Relaxed structures: CoSnF6

In CoSnF6, a fraction x of the F atoms was replaced by Cl. Every composition used one cell of 8 atoms with 6 of these sites, and the atoms and the lattice relaxed.

CoSnF6 (R-3), spin-polarized, relaxed in HSEsol:
{"group": "R-3", "cell": {"a": 5.291, "c": 13.655}, "sites": [["Co", "3a", 0, 0, 0], ["F", "18f", 0.0062, 0.3962, 0.2491], ["Sn", "3b", 0, 0, 0.5]]}

CoSnCl2F4 (P-1), spin-polarized, relaxed in r2SCAN (doubtful: it relaxed to a cell whose proportions differ from the given one's by over 8%):
{"group": "P-1", "cell": {"a": 5.498, "b": 5.516, "c": 6.168, "alpha": 64.12, "beta": 63.83, "gamma": 89.98}, "sites": [["Cl", "2i", 0.3107, 0.2575, 0.4879], ["Co", "1a", 0, 0, 0], ["F", "2i", 0.1789, 0.2854, 0.0351], ["F", "2i", 0.289, 0.7897, 0.0304], ["Sn", "1e", 0.5, 0.5, 0]]}

CoSnCl2F4 (P-1), spin-polarized, relaxed in HSEsol:
{"group": "P-1", "cell": {"a": 5.488, "b": 5.605, "c": 6.094, "alpha": 116.93, "beta": 116.11, "gamma": 90.06}, "sites": [["Cl", "2i", 0.344, 0.255, 0.5113], ["Co", "1a", 0, 0, 0], ["F", "2i", 0.1933, 0.2535, 0.946], ["F", "2i", 0.2573, 0.7551, 0.9503], ["Sn", "1e", 0.5, 0.5, 0]]}

CoSnCl4F2 (P-1), spin-polarized, relaxed in r2SCAN:
{"group": "P-1", "cell": {"a": 5.913, "b": 5.937, "c": 6.17, "alpha": 98.92, "beta": 114.06, "gamma": 114.22}, "sites": [["Cl", "2i", 0.1551, 0.7755, 0.2757], ["Cl", "2i", 0.4971, 0.6174, 0.7747], ["Co", "1a", 0, 0, 0], ["F", "2i", 0.0696, 0.8189, 0.7531], ["Sn", "1g", 0, 0.5, 0.5]]}

CoSnCl4F2 (P-1), spin-polarized, relaxed in HSEsol:
{"group": "P-1", "cell": {"a": 5.858, "b": 5.902, "c": 6.12, "alpha": 98.85, "beta": 114.18, "gamma": 114.18}, "sites": [["Cl", "2i", 0.1566, 0.7731, 0.2766], ["Cl", "2i", 0.4959, 0.6148, 0.7744], ["Co", "1a", 0, 0, 0], ["F", "2i", 0.0691, 0.8178, 0.7531], ["Sn", "1g", 0, 0.5, 0.5]]}

CoSnCl5F (P1), spin-polarized, relaxed in r2SCAN:
8
Lattice="3.0936 1.785 5.5028 -2.9187 1.9068 5.3621 0.1924 -3.4484 5.352" pbc="T T T"
Cl -0.789 -1.587 6.645
Cl 2.109 0.153 6.763
Cl -1.004 1.899 6.858
Sn 0.078 0.122 8.158
F -1.52 -0.184 9.385
Cl 1.266 -1.552 9.513
Cl 1.09 1.904 9.521
Co -2.67 -1.445 10.631

CoSnCl5F (P1), spin-polarized, relaxed in HSEsol:
8
Lattice="3.0682 1.7647 5.45 -2.8979 1.8943 5.3095 0.197 -3.4203 5.3008" pbc="T T T"
Cl -0.788 -1.573 6.592
Cl 2.087 0.145 6.686
Cl -0.993 1.882 6.81
Sn 0.088 0.123 8.072
F -1.5 -0.185 9.291
Cl 1.244 -1.538 9.423
Cl 1.088 1.868 9.437
Co -2.64 -1.413 10.51

CoSnCl6 (R-3), spin-polarized, relaxed in HSEsol:
{"group": "R-3", "cell": {"a": 6.108, "c": 16.473}, "sites": [["Cl", "18f", 0.0004, 0.342, 0.2508], ["Co", "3a", 0, 0, 0], ["Sn", "3b", 0, 0, 0.5]]}
